Relaxed structures: Ac2O3

In Ac2O3, a fraction x of the Ac atoms was replaced by Lu. Every composition used one cell of 10 atoms with 4 of these sites, and the atoms and the lattice relaxed.

Ac2O3 (P-3m1), relaxed in PBEsol (our DFT code):
{"group": "P-3m1", "cell": {"a": 4.064, "c": 6.224}, "sites": [["Ac", "2d", "1/3", "2/3", 0.7557], ["O", "1a", 0, 0, 0], ["O", "2d", "1/3", "2/3", 0.3554]]}

Ac2O3 (P-3m1), relaxed in SOGGA11 (VASP):
{"group": "P-3m1", "cell": {"a": 4.063, "c": 6.258}, "sites": [["Ac", "2d", "1/3", "2/3", 0.7536], ["O", "1a", 0, 0, 0], ["O", "2d", "1/3", "2/3", 0.357]]}

Ac3LuO6 (Cm), relaxed in r2SCAN (our DFT code):
{"group": "Cm", "cell": {"a": 13.943, "b": 4.108, "c": 6.687, "beta": 114.75}, "sites": [["Ac", "2a", 0.1092, 0.5, 0.2907], ["Ac", "2a", 0.1199, 0, 0.7947], ["Ac", "2a", 0.3757, 0, 0.6863], ["Lu", "2a", 0.3524, 0.5, 0.1594], ["O", "2a", 0.022, 0.5, 0.5468], ["O", "2a", 0.1831, 0, 0.5075], ["O", "2a", 0.1839, 0.5, 0.0123], ["O", "2a", 0.3288, 0, 0.0216], ["O", "2a", 0.336, 0.5, 0.464], ["O", "2a", 0.489, 0.5, 0.0166]]}

Ac3LuO6 (Cm), relaxed in HSE06 (our DFT code):
{"group": "Cm", "cell": {"a": 13.946, "b": 4.102, "c": 6.659, "beta": 114.09}, "sites": [["Ac", "2a", 0.1248, 0.5, 0.3169], ["Ac", "2a", 0.3796, 0.5, 0.203], ["Ac", "2a", 0.3898, 0, 0.7064], ["Lu", "2a", 0.1484, 0, 0.8446], ["O", "2a", 0.0106, 0, 0.9818], ["O", "2a", 0.1639, 0, 0.5365], ["O", "2a", 0.1728, 0.5, 0.9834], ["O", "2a", 0.3165, 0, 0.9866], ["O", "2a", 0.3168, 0.5, 0.4928], ["O", "2a", 0.4767, 0, 0.448]]}

AcLuO3 (Cm), relaxed in PBEsol (our DFT code) (doubtful: the cell's symmetry or starting geometry may have kept it from a lower structure):
{"group": "Cm", "cell": {"a": 6.626, "b": 3.841, "c": 5.992, "beta": 90.15}, "sites": [["Ac", "2a", 0.3329, 0, 0.2168], ["Lu", "2a", 0.1678, 0.5, 0.7288], ["O", "2a", 0.1671, 0.5, 0.3785], ["O", "2a", 0.3335, 0, 0.6814], ["O", "2a", 0.4987, 0.5, 0.9945]]}

AcLu3O6 (Cm), relaxed in r2SCAN (our DFT code):
{"group": "Cm", "cell": {"a": 13.524, "b": 3.517, "c": 6.693, "beta": 116.88}, "sites": [["Ac", "2a", 0.3923, 0.5, 0.5492], ["Lu", "2a", 0.1305, 0, 0.4702], ["Lu", "2a", 0.137, 0.5, 0.9969], ["Lu", "2a", 0.3945, 0, 0.056], ["O", "2a", 0.008, 0, 0.0428], ["O", "2a", 0.1252, 0, 0.7972], ["O", "2a", 0.185, 0.5, 0.3496], ["O", "2a", 0.3123, 0.5, 0.1198], ["O", "2a", 0.3176, 0, 0.6929], ["O", "2a", 0.4976, 0, 0.4254]]}

AcLu3O6 (Cm), relaxed in HSE06 (our DFT code):
{"group": "Cm", "cell": {"a": 13.533, "b": 3.529, "c": 6.696, "beta": 116.81}, "sites": [["Ac", "2a", 0.3916, 0.5, 0.5471], ["Lu", "2a", 0.1304, 0, 0.4699], ["Lu", "2a", 0.1367, 0.5, 0.9967], ["Lu", "2a", 0.3945, 0, 0.056], ["O", "2a", 0.0085, 0, 0.0448], ["O", "2a", 0.125, 0, 0.797], ["O", "2a", 0.1853, 0.5, 0.3504], ["O", "2a", 0.3123, 0.5, 0.1202], ["O", "2a", 0.3193, 0, 0.6921], ["O", "2a", 0.4965, 0, 0.4258]]}

Lu2O3 (P-3m1), relaxed in PBEsol (our DFT code):
{"group": "P-3m1", "cell": {"a": 3.555, "c": 5.712}, "sites": [["Lu", "2d", "1/3", "2/3", 0.7508], ["O", "1a", 0, 0, 0], ["O", "2d", "1/3", "2/3", 0.3542]]}
